Relaxed structures: InGa3AsSb3

In InGa3AsSb3, one Sb atom in 12 (site 2 of 3) was replaced by P, Ge or Te. All runs used one cell of 32 atoms, in which the atoms and the lattice relaxed.

InGa3AsSb3 (Pm), relaxed in r2SCAN:
{"group": "Pm", "cell": {"a": 7.114, "b": 4.314, "c": 7.509, "beta": 90.01}, "sites": [["As", "1a", 0.8724, 0, 0.3321], ["Ga", "1a", 0.5206, 0, 0.3329], ["Ga", "1a", 0.9917, 0, 0.6478], ["Ga", "1b", 0.9937, 0.5, 0.1839], ["In", "1b", 0.4959, 0.5, 0.8361], ["Sb", "1a", 0.3637, 0, 0.6468], ["Sb", "1b", 0.3722, 0.5, 0.1857], ["Sb", "1b", 0.8894, 0.5, 0.8348]]}

InGa3AsSb3 (Pm), relaxed in PBEsol:
{"group": "Pm", "cell": {"a": 7.078, "b": 4.297, "c": 7.481, "beta": 90.01}, "sites": [["As", "1a", 0.8734, 0, 0.3315], ["Ga", "1a", 0.5215, 0, 0.3324], ["Ga", "1a", 0.9908, 0, 0.6476], ["Ga", "1b", 0.9931, 0.5, 0.184], ["In", "1b", 0.4956, 0.5, 0.8367], ["Sb", "1a", 0.3635, 0, 0.6464], ["Sb", "1b", 0.3719, 0.5, 0.1862], ["Sb", "1b", 0.8898, 0.5, 0.8352]]}

InGa3AsSb3 (Pm), relaxed in HSE06:
{"group": "Pm", "cell": {"a": 7.114, "b": 4.317, "c": 7.519, "beta": 90.0}, "sites": [["As", "1a", 0.8728, 0, 0.332], ["Ga", "1a", 0.5203, 0, 0.3331], ["Ga", "1a", 0.9917, 0, 0.648], ["Ga", "1b", 0.9937, 0.5, 0.1833], ["In", "1b", 0.4957, 0.5, 0.8363], ["Sb", "1a", 0.3641, 0, 0.6474], ["Sb", "1b", 0.3724, 0.5, 0.1852], ["Sb", "1b", 0.8889, 0.5, 0.8347]]}

InGa3AsSb3 (Pm), relaxed in LC-ωPBE:
{"group": "Pm", "cell": {"a": 6.968, "b": 4.225, "c": 7.34, "beta": 90.04}, "sites": [["As", "1a", 0.8722, 0, 0.333], ["Ga", "1a", 0.5192, 0, 0.3318], ["Ga", "1a", 0.9926, 0, 0.65], ["Ga", "1b", 0.9943, 0.5, 0.1842], ["In", "1b", 0.4963, 0.5, 0.8344], ["Sb", "1a", 0.3642, 0, 0.6474], ["Sb", "1b", 0.3719, 0.5, 0.1837], ["Sb", "1b", 0.8889, 0.5, 0.8356]]}

P substituting for Sb (site 2 of 3) in InGa3AsSb3 (Pm), 1 in 12, relaxed in r2SCAN:
32
Lattice="-7.0582 0 -7.4423 7.0655 0 -7.4492 7.0619 -8.5715 -0.0035" pbc="T T T"
Sb 4.439 -6.476 -13.564
Ga 3.406 -4.32 -12.442
As 0.976 0 -12.379
Ga 0.074 -4.264 -10.063
Sb 4.493 -4.296 -10.07
Ga 7.136 -4.307 -10.067
Sb -2.577 0 -10.066
Ga 0.052 0 -10.064
P 4.503 0 -10.094
In 10.716 -6.571 -8.795
In 3.654 -2 -8.791
Sb 0.718 -6.449 -8.681
Sb 7.907 -6.45 -8.689
Sb 0.846 -2.122 -8.685
In 3.511 -6.443 -8.635
In -3.55 -2.129 -8.632
Ga 0.063 -6.444 -6.053
Ga 7.119 -6.425 -6.095
Ga 0.057 -2.147 -6.092
Sb 4.435 -2.096 -6.118
Ga 7.125 -2.127 -6.057
Sb 4.445 -6.438 -6.026
Sb -2.617 -2.133 -6.023
As 0.911 -4.282 -4.977
Ga 3.403 -4.251 -4.996
As 7.973 -4.289 -4.98
Ga 3.336 0 -4.952
As 0.838 0 -4.948
Ga -3.569 0 -4.788
Sb 4.49 -4.276 -2.624
Ga -0.154 0 -2.623
Sb 0.714 -2.123 -1.236

P substituting for Sb (site 2 of 3) in InGa3AsSb3 (Pm), 1 in 12, relaxed in PBEsol:
32
Lattice="-7.0253 0 -7.4124 7.0333 0 -7.42 7.0293 -8.5406 -0.0038" pbc="T T T"
Sb 4.42 -6.456 -13.509
Ga 3.388 -4.308 -12.397
As 0.972 0 -12.334
P 4.481 0 -10.055
Sb 4.473 -4.288 -10.031
Ga 7.11 -4.295 -10.027
Ga 0.08 -4.246 -10.023
Sb -2.565 0 -10.028
Ga 0.058 0 -10.024
In 10.678 -6.546 -8.761
In 3.649 -1.995 -8.757
Sb 7.879 -6.427 -8.652
Sb 0.706 -6.426 -8.644
In 3.491 -6.423 -8.595
In -3.538 -2.117 -8.591
Sb 0.849 -2.113 -8.648
Ga 7.089 -6.4 -6.074
Ga 0.059 -2.14 -6.07
Sb 4.416 -2.085 -6.093
Ga 0.065 -6.422 -6.026
Sb 4.425 -6.415 -5.998
Sb -2.604 -2.126 -5.994
Ga 7.094 -2.119 -6.03
As 0.903 -4.267 -4.961
As 7.932 -4.274 -4.965
Ga 3.384 -4.233 -4.981
As 0.825 0 -4.933
Ga 3.311 0 -4.934
Ga -3.555 0 -4.769
Sb 4.469 -4.253 -2.615
Ga -0.154 0 -2.615
Sb 0.702 -2.114 -1.228

P substituting for Sb (site 2 of 3) in InGa3AsSb3 (Pm), 1 in 12, relaxed in HSE06:
32
Lattice="-7.0575 0 -7.4543 7.0657 0 -7.4621 7.0616 -8.5761 -0.0039" pbc="T T T"
Sb 4.438 -6.479 -13.589
Ga 3.409 -4.323 -12.459
As 0.973 0 -12.403
Ga 0.075 -4.266 -10.081
Sb 4.491 -4.299 -10.082
Ga 7.137 -4.31 -10.084
Sb -2.581 0 -10.078
Ga 0.051 0 -10.082
P 4.499 0 -10.103
In 10.718 -6.573 -8.805
In 3.656 -2.003 -8.801
Sb 0.723 -6.452 -8.697
Sb 7.911 -6.454 -8.706
Sb 0.849 -2.122 -8.702
In 3.514 -6.447 -8.646
In -3.548 -2.13 -8.642
Ga 0.063 -6.448 -6.07
Ga 7.12 -6.428 -6.113
Ga 0.058 -2.148 -6.109
Sb 4.434 -2.097 -6.131
Ga 7.125 -2.129 -6.074
Sb 4.443 -6.442 -6.039
Sb -2.619 -2.134 -6.035
As 0.908 -4.285 -4.987
Ga 3.405 -4.253 -5.001
As 7.97 -4.291 -4.991
As 0.835 0 -4.959
Ga 3.338 0 -4.957
Ga -3.568 0 -4.793
Sb 4.487 -4.277 -2.624
Ga -0.152 0 -2.628
Sb 0.719 -2.124 -1.239

P substituting for Sb (site 2 of 3) in InGa3AsSb3 (Pm), 1 in 12, relaxed in LC-ωPBE:
32
Lattice="-6.9203 0 -7.2844 6.9269 0 -7.2907 6.9236 -8.3976 -0.0031" pbc="T T T"
Sb 4.354 -6.339 -13.28
Ga 3.344 -4.229 -12.18
As 0.948 0 -12.119
P 4.41 0 -9.87
Ga 0.068 -4.181 -9.84
Sb 4.401 -4.2 -9.849
Ga 6.991 -4.217 -9.843
Sb -2.533 0 -9.842
Ga 0.041 0 -9.842
In 10.496 -6.437 -8.604
In 3.572 -1.96 -8.601
Sb 0.717 -6.318 -8.497
In 3.449 -6.305 -8.458
Sb 7.751 -6.318 -8.504
In -3.475 -2.092 -8.455
Sb 0.827 -2.08 -8.5
Ga 6.978 -6.295 -5.969
Ga 0.054 -2.103 -5.966
Sb 4.351 -2.058 -5.992
Ga 0.056 -6.312 -5.931
Sb 4.36 -6.309 -5.906
Sb -2.564 -2.089 -5.903
Ga 6.98 -2.085 -5.934
As 0.892 -4.197 -4.87
Ga 3.341 -4.169 -4.892
As 7.816 -4.201 -4.873
As 0.828 0 -4.843
Ga 3.284 0 -4.85
Ga -3.502 0 -4.697
Sb 4.398 -4.198 -2.562
Ga -0.143 0 -2.558
Sb 0.714 -2.08 -1.209

Ge substituting for Sb (site 2 of 3) in InGa3AsSb3 (Pm), 1 in 12, relaxed in r2SCAN:
32
Lattice="-7.0991 0 -7.4857 7.1149 0 -7.5007 7.107 -8.5128 -0.0075" pbc="T T T"
Sb 4.482 -6.39 -13.63
Ga 3.422 -4.257 -12.5
As 0.948 0 -12.48
Ga 0.071 -4.252 -10.135
Ga 7.178 -4.261 -10.142
Sb 4.536 -4.236 -10.138
Sb -2.572 0 -10.144
Ga 0.064 0 -10.136
In 10.749 -6.548 -8.797
In 3.642 -1.965 -8.79
Sb 0.762 -6.413 -8.731
In 3.548 -6.38 -8.695
Sb 7.945 -6.388 -8.733
In -3.559 -2.133 -8.687
Sb 0.838 -2.124 -8.726
Ga 0.055 -6.392 -6.106
Sb 4.481 -6.408 -6.091
Ga 7.167 -6.39 -6.132
Sb -2.626 -2.105 -6.084
Ga 0.06 -2.123 -6.125
Sb 4.475 -2.123 -6.136
Ga 7.162 -2.121 -6.114
As 0.92 -4.255 -5.002
Ga 3.414 -4.256 -5.007
As 8.027 -4.258 -5.009
As 0.904 0 -4.989
Ga 3.394 0 -5.003
Ga -3.661 0 -4.846
Ge -2.557 0 -2.703
Ga -0.119 0 -2.676
Sb 4.529 -4.277 -2.645
Sb 0.754 -2.099 -1.238

Ge substituting for Sb (site 2 of 3) in InGa3AsSb3 (Pm), 1 in 12, relaxed in PBEsol:
32
Lattice="-7.0717 0 -7.4529 7.087 0 -7.4673 7.0793 -8.4789 -0.0072" pbc="T T T"
Sb 4.467 -6.363 -13.568
Ga 3.404 -4.24 -12.446
As 0.938 0 -12.431
Ga 0.073 -4.235 -10.091
Sb 4.518 -4.22 -10.092
Ga 7.153 -4.244 -10.099
Sb -2.562 0 -10.1
Ga 0.066 0 -10.091
In 10.71 -6.522 -8.755
Sb 0.757 -6.389 -8.692
In 3.535 -6.356 -8.651
Sb 7.915 -6.362 -8.693
Sb 0.836 -2.117 -8.685
In 3.631 -1.957 -8.748
In -3.544 -2.123 -8.644
Ga 0.055 -6.366 -6.081
Sb 4.465 -6.385 -6.058
Ga 7.139 -6.365 -6.106
Sb -2.614 -2.094 -6.051
Ga 0.06 -2.114 -6.099
Sb 4.459 -2.116 -6.107
Ga 7.134 -2.113 -6.088
As 0.912 -4.237 -4.984
Ga 3.397 -4.239 -4.986
As 7.992 -4.242 -4.991
As 0.899 0 -4.971
Ga 3.378 0 -4.986
Ga -3.658 0 -4.825
Ge -2.544 0 -2.692
Ga -0.11 0 -2.667
Sb 4.51 -4.259 -2.632
Sb 0.75 -2.09 -1.232

Ge substituting for Sb (site 2 of 3) in InGa3AsSb3 (Pm), 1 in 12, relaxed in HSE06:
32
Lattice="-7.1008 0 -7.4877 7.1185 0 -7.5045 7.1096 -8.515 -0.0084" pbc="T T T"
Sb 4.485 -6.391 -13.639
Ga 3.427 -4.258 -12.506
As 0.946 0 -12.487
Ge 4.557 0 -10.201
Ga 0.07 -4.254 -10.134
Ga 7.18 -4.261 -10.142
Sb 4.538 -4.238 -10.14
Sb -2.573 0 -10.144
Ga 0.064 0 -10.136
In 10.754 -6.543 -8.799
In 3.644 -1.972 -8.791
Sb 0.773 -6.414 -8.734
In 3.555 -6.381 -8.7
Sb 7.953 -6.39 -8.736
In -3.555 -2.134 -8.692
Sb 0.843 -2.125 -8.728
Ga 0.052 -6.393 -6.114
Sb 4.482 -6.41 -6.1
Ga 7.166 -6.392 -6.14
Sb -2.627 -2.105 -6.092
Ga 0.056 -2.123 -6.131
Sb 4.476 -2.124 -6.142
Ga 7.161 -2.122 -6.122
As 0.919 -4.256 -5.004
Ga 3.418 -4.257 -5.01
As 8.029 -4.259 -5.012
As 0.905 0 -4.991
Ga 3.399 0 -5.007
Ga -3.661 0 -4.851
Ga -0.117 0 -2.672
Sb 4.529 -4.277 -2.644
Sb 0.764 -2.101 -1.237

Te substituting for Sb (site 2 of 3) in InGa3AsSb3 (Pm), 1 in 12, relaxed in r2SCAN:
32
Lattice="-7.113 0 -7.5406 7.0876 0 -7.5166 7.1003 -8.6904 0.012" pbc="T T T"
Sb 4.445 -6.537 -13.64
Ga 3.367 -4.359 -12.558
As 0.873 0 -12.56
Ga 0.062 -4.341 -10.195
Sb 4.505 -4.349 -10.197
Ga 7.163 -4.35 -10.183
Sb -2.61 0 -10.187
Ga 0.047 0 -10.19
Te 4.503 0 -10.18
Sb 0.747 -6.496 -8.763
In 3.556 -6.516 -8.752
Sb 7.834 -6.526 -8.767
In -3.544 -2.175 -8.764
Sb 0.734 -2.164 -8.779
In 10.625 -6.446 -8.708
In 3.525 -2.244 -8.72
Ga 0.069 -6.515 -6.121
Sb 4.457 -6.498 -6.116
Ga 7.167 -6.512 -6.114
Sb -2.643 -2.192 -6.128
Ga 0.066 -2.179 -6.126
Sb 4.458 -2.153 -6.111
Ga 7.169 -2.175 -6.109
Ga -3.728 0 -5.126
As 0.886 -4.343 -5.039
Ga 3.38 -4.331 -5.03
As 7.986 -4.347 -5.027
As 0.871 0 -5.04
Ga 3.373 0 -5.008
Sb 4.517 -4.341 -2.668
Ga 0.187 0 -2.633
Sb 0.76 -2.194 -1.234

Te substituting for Sb (site 2 of 3) in InGa3AsSb3 (Pm), 1 in 12, relaxed in PBEsol:
32
Lattice="-7.0756 0 -7.5075 7.0519 0 -7.4852 7.0637 -8.6518 0.0112" pbc="T T T"
Sb 4.426 -6.511 -13.577
Ga 3.347 -4.343 -12.51
As 0.867 0 -12.509
Ga 0.069 -4.32 -10.151
Sb 4.483 -4.333 -10.157
Ga 7.133 -4.332 -10.14
Sb -2.599 0 -10.144
Ga 0.049 0 -10.147
Te 4.483 0 -10.139
Sb 0.741 -6.465 -8.721
In 3.54 -6.486 -8.709
Sb 7.794 -6.498 -8.727
In 10.578 -6.42 -8.672
In -3.523 -2.166 -8.72
Sb 0.73 -2.154 -8.739
In 3.514 -2.232 -8.683
Ga 0.07 -6.488 -6.095
Sb 4.439 -6.466 -6.085
Ga 7.131 -6.482 -6.092
Sb -2.625 -2.185 -6.096
Ga 0.067 -2.17 -6.103
Ga 7.134 -2.164 -6.084
Sb 4.438 -2.14 -6.081
Ga -3.706 0 -5.103
As 0.877 -4.324 -5.023
Ga 3.359 -4.309 -5.014
As 7.941 -4.327 -5.012
As 0.858 0 -5.025
Ga 3.347 0 -4.988
Sb 4.495 -4.319 -2.661
Ga 0.186 0 -2.62
Sb 0.753 -2.187 -1.224

Te substituting for Sb (site 2 of 3) in InGa3AsSb3 (Pm), 1 in 12, relaxed in HSE06:
32
Lattice="-7.1128 0 -7.5534 7.0893 0 -7.5312 7.101 -8.6989 0.0111" pbc="T T T"
Sb 4.448 -6.543 -13.671
Ga 3.374 -4.363 -12.584
As 0.872 0 -12.583
Sb 4.499 -4.353 -10.209
Ga 7.163 -4.354 -10.197
Ga 0.062 -4.345 -10.208
Sb -2.617 0 -10.199
Ga 0.045 0 -10.202
Te 4.496 0 -10.191
Sb 0.754 -6.501 -8.775
In 3.559 -6.521 -8.767
Sb 7.841 -6.532 -8.781
In -3.542 -2.178 -8.778
Sb 0.74 -2.167 -8.792
In 10.627 -6.453 -8.723
In 3.526 -2.246 -8.734
Ga 0.07 -6.522 -6.14
Sb 4.46 -6.504 -6.134
Ga 7.169 -6.517 -6.135
Sb -2.641 -2.194 -6.145
Ga 0.068 -2.182 -6.146
Sb 4.46 -2.156 -6.129
Ga 7.171 -2.177 -6.128
As 0.885 -4.348 -5.05
Ga -3.723 0 -5.136
As 0.87 0 -5.051
As 7.986 -4.351 -5.039
Ga 3.386 -4.336 -5.041
Ga 3.379 0 -5.02
Sb 4.511 -4.346 -2.667
Ga 0.187 0 -2.631
Sb 0.765 -2.197 -1.232
